Relaxed structures: BaCaNb2O6

Superlattices of BaCaNb2O6 and BaCaZr2O6 were built with (100) interfaces. Each has n planes of Nb and then n of Zr, and n was varied. Indices refer to the conventional cell of the ordered crystal (Amm2). Each stands free: its atoms and lattice relaxed, so the two kinds of layer share one in-plane lattice. The two pure crystals are given unstrained, in the same structure.

BaCaNb2O6 (Amm2), relaxed in r2SCAN (VASP):
{"group": "Amm2", "cell": {"a": 8.098, "b": 5.714, "c": 5.751}, "sites": [["Ba", "2a", 0, 0, 0.9905], ["Ca", "2b", 0.5, 0, 0.039], ["Nb", "4c", 0.2556, 0, 0.4919], ["O", "2a", 0, 0, 0.4924], ["O", "2b", 0.5, 0, 0.4819], ["O", "8f", 0.2603, 0.2482, 0.2387]]}

BaCaNb2O6 (Amm2), relaxed in PBE (SIESTA):
{"group": "Amm2", "cell": {"a": 8.156, "b": 5.756, "c": 5.791}, "sites": [["Ba", "2a", 0, 0, 0.9913], ["Ca", "2b", 0.5, 0, 0.0367], ["Nb", "4c", 0.2555, 0, 0.4918], ["O", "2a", 0, 0, 0.4924], ["O", "2b", 0.5, 0, 0.4823], ["O", "8f", 0.26, 0.2483, 0.239]]}

BaCaZrNbO6 (Cm), 1 + 1 superlattice, unstable to distortion according to a learned potential, relaxed in PBEsol (VASP):
{"group": "Cm", "cell": {"a": 5.821, "b": 5.75, "c": 8.189, "beta": 90.39}, "sites": [["Ba", "2a", 0.0046, 0, 0.0091], ["Ca", "2a", 0.4335, 0.5, 0.5091], ["Nb", "2a", 0.0076, 0.5, 0.2567], ["O", "2a", 0.0055, 0.5, 0.0075], ["O", "2a", 0.024, 0.5, 0.4974], ["O", "4b", 0.2634, 0.2533, 0.2585], ["O", "4b", 0.2761, 0.2652, 0.7413], ["Zr", "2a", 0.0036, 0.5, 0.7495]]}

BaCaZrNbO6 (Cm), 1 + 1 superlattice, unstable to distortion according to a learned potential, relaxed in PBE (SIESTA):
{"group": "Cm", "cell": {"a": 5.887, "b": 5.822, "c": 8.281, "beta": 90.29}, "sites": [["Ba", "2a", 0.0051, 0, 0.0088], ["Ca", "2a", 0.441, 0.5, 0.5072], ["Nb", "2a", 0.0073, 0.5, 0.2577], ["O", "2a", 0.006, 0.5, 0.0074], ["O", "2a", 0.0243, 0.5, 0.4977], ["O", "4b", 0.2628, 0.2527, 0.26], ["O", "4b", 0.2724, 0.2617, 0.7407], ["Zr", "2a", 0.0037, 0.5, 0.7488]]}

BaCaZrNbO6 (Amm2), 2 + 2 superlattice, unstable to distortion according to a learned potential, relaxed in PBEsol (VASP):
{"group": "Amm2", "cell": {"a": 16.363, "b": 5.747, "c": 5.827}, "sites": [["Ba", "2a", 0, 0, 0.0017], ["Ba", "2b", 0.5, 0, 0.9908], ["Ca", "4c", 0.2526, 0, 0.0684], ["Nb", "4c", 0.3766, 0, 0.4924], ["O", "2a", 0, 0, 0.4928], ["O", "2b", 0.5, 0, 0.494], ["O", "4c", 0.2546, 0, 0.474], ["O", "8f", 0.1322, 0.2338, 0.2227], ["O", "8f", 0.3743, 0.247, 0.2373], ["Zr", "4c", 0.1294, 0, 0.4979]]}

BaCaZrNbO6 (Amm2), 2 + 2 superlattice, unstable to distortion according to a learned potential, relaxed in PBE (SIESTA):
{"group": "Amm2", "cell": {"a": 16.551, "b": 5.82, "c": 5.892}, "sites": [["Ba", "2a", 0, 0, 0.9995], ["Ba", "2b", 0.5, 0, 0.9916], ["Ca", "4c", 0.2528, 0, 0.0613], ["Nb", "4c", 0.3761, 0, 0.4925], ["O", "2a", 0, 0, 0.4931], ["O", "2b", 0.5, 0, 0.4938], ["O", "4c", 0.2545, 0, 0.4739], ["O", "8f", 0.1326, 0.2373, 0.2263], ["O", "8f", 0.3737, 0.2475, 0.2377], ["Zr", "4c", 0.1297, 0, 0.4976]]}

BaCaZr2O6 (Amm2), unstable to distortion according to a learned potential, relaxed in PBE (SIESTA):
{"group": "Amm2", "cell": {"a": 8.35, "b": 5.901, "c": 6.01}, "sites": [["Ba", "2a", 0, 0, 0.0047], ["Ca", "2b", 0.5, 0, 0.0745], ["O", "2a", 0, 0, 0.4869], ["O", "2b", 0.5, 0, 0.4641], ["O", "8f", 0.2586, 0.2388, 0.2269], ["Zr", "4c", 0.2543, 0, 0.5022]]}
